Magnetic moments of BaCr4O8 (R-3)

The starting structure is that of BaNi2V2O8 (R-3), with Ni replaced by Cr, and V replaced by Cr.

Method
VASP relaxed the atoms and the lattice in PBE+U, with PBE PAW potentials (O, Cr_pv, Ba_sv_GW), a 520 eV cutoff, Gaussian smearing of 0.05 eV, U = 3.7 eV on Cr d and 5×5×5 k-points along the computed cell's own vectors. r2SCAN was run once at that geometry, with no U, from the same starting spins. Its potential for Cr has the 3p shell in the core. The spins are collinear and spin–orbit coupling is left out, so no moment has an orbital part. An atom's moment is the part within a sphere round it, so the atoms' moments needn't add up to the cell's. In a test, such moments on V to Ni lay typically 0.2 to 0.4 μB from measured ordered moments. In a test, a search of spin orders like the one below ended with antiparallel spins for three in four known antiferromagnets, and with parallel ones for seven in eight ferromagnets.

Computing times, on virtual CPUs of a shared server
Method | k-points | Work | Runs | Total CPU time
PBE+U (VASP) | 5×5×5 | 1 cell of 13 atoms, relaxed | 6 | 3 h
r2SCAN (VASP) | 5×5×5 | 1 cell of 13 atoms, fixed geometry | 1 | 20 min
A total includes any relaxation, mostly from another method's geometry, and further runs for band edges, spin states, other properties or references, whose cells and meshes can differ.

The PBE+U formation energy is against the pure elements, each relaxed by the same method but with no U on Cr. It includes the fitted corrections of Wang et al. (2021) that the Materials Project uses: −0.687 eV for each O and −1.999 eV for each Cr. In a test on known compounds, such values lay typically 0.05 eV per atom from measured enthalpies, and over 0.18 in one case of ten. It doesn't show whether the crystal is stable against other compounds.

Structure
The crystal is trigonal, R-3 (No. 148, hexagonal axes), with a = 5.096 Å, c = 23.182 Å. These and the sites are of the conventional cell, and the computed one has 13 atoms.

Element | Site | Position | Spin moment in PBE+U (μB) | Spin moment in r2SCAN (μB)
O | 6c | 0, 0, 0.3534 | −0.08 | −0.04
O | 18f | 0.3418, 0.0166, 0.2152 | −0.06 | −0.03
Cr | 6c | 0, 0, 0.4259 | 2.11 | 2.00
Cr | 6c | 0, 0, 0.1687 | 3.00 | 2.95
Ba | 3a | 0, 0, 0 | 0.00 | 0.00

Results
Net spin moment of the 13-atom cell: PBE+U gives 10.00 μB, r2SCAN gives 10.00 μB
Formation energy: PBE+U gives −2.349 eV/atom
Volume: PBE+U gives 13.37 Å³ per atom

In PBE+U the state given has parallel spins, and a gap at the computed k-points. Its spins started with sizes of 4 μB on Cr. The crystal was first relaxed from a start with parallel spins, and two other patterns of signs were then tried at that geometry. The first state is the one given. The nearest other had antiparallel spins that cancel, and lay 17 meV per atom of Cr above it. An order that wasn't tried may lie lower. The relaxation kept the symmetry of the atoms and their starting spins. Any distortions of under 0.02 Å were then averaged out.